Computed properties of NbVPd2 (P4/mmm)

This crystal was built from NbPd (P4/mmm) by replacing 50% of the Nb by Ta in an ordered pattern, then replacing Ta by V.

The geometry is from r2SCAN (our DFT code, 500 eV cutoff) under symmetry constraints. Single-point runs followed with RPA@r2SCAN (VASP). Values from the hybrid HSE06 (our DFT code) and PBEsol (our DFT code) follow a separate relaxation.

Computing times, on virtual CPUs of a shared Intel Xeon server
Method | k-points | One run
r2SCAN (our DFT code) | 9×9×9 | 54 s on 1 CPU
r2SCAN (VASP) | 9×9×9 | not given
PBEsol (our DFT code) | 9×9×9 | 35 s on 1 CPU
r2SCAN+SOC (our DFT code) | 9×9×9 | 79 s on 1 CPU
rMS-RPBEl (VASP) | 9×9×9 | not given
HSE06 (our DFT code) | 7×7×7 | 56 s on 2 CPUs
RPA@r2SCAN (VASP) | n/a | not given
One run is the wall time to compute the 4-atom cell from scratch, at fixed geometry with those k-points, plus any analysis of its bands, orbitals and charges, which differs between methods. The RPA's time for a cell covers about twenty starts of its program, on the primitive cell and several k-meshes, which count as one run.

The RPA's numerical error is about 5 meV per atom in a crystal with a clear gap and 15 in one without, or at times three times that, so it doesn't resolve smaller differences. The Fermi velocity is from interpolated bands, which at times puts it 10 to 20% too low. HSE06 tends to make a metal's bands too wide and its moments too large, so a GGA is often nearer to measurement. The density of states is a broadened average over interpolated bands, and can be 20% or more from the value at the Fermi level itself.

data_NbVPd2
_symmetry_space_group_name_H-M 'P4/mmm'
_symmetry_Int_Tables_number 123
_cell_length_a 3.854
_cell_length_b 3.854
_cell_length_c 4.041
_cell_angle_alpha 90
_cell_angle_beta 90
_cell_angle_gamma 90
loop_
_atom_site_label
_atom_site_fract_x
_atom_site_fract_y
_atom_site_fract_z
V1 0 0 0
Nb1 0.5 0.5 0
Pd1 0 0.5 0.5

Property | r2SCAN | HSE06 | PBEsol | RPA@r2SCAN
Formation energy (eV/atom) | −0.239 | −0.308 | −0.269 | −0.292
Volume per atom (Å³) | 15.00 | 14.86 | 14.69 | n/a
Bulk modulus (GPa) | n/a | 212 | 217 | n/a
Density of states at E_F (states/eV per atom) | 0.86 | 0.58 | 0.87 | n/a
Shear modulus (GPa) | n/a | n/a | 96 | n/a
Highest phonon at Γ (cm⁻¹) | 241 | 237 | 248 | n/a
Mean Fermi velocity (10⁵ m/s) | 4.1 | 5.3 | 4.0 | n/a

It has no band gap in r2SCAN, and the states at the Fermi level are mainly V d and Nb d. It has none in HSE06 either. With 12×12×12 k-points in place of 9×9×9, r2SCAN gives a mean Fermi velocity of 4.5 × 10⁵ m/s.

At 0 K, r2SCAN finds no imaginary vibration at the zone centre.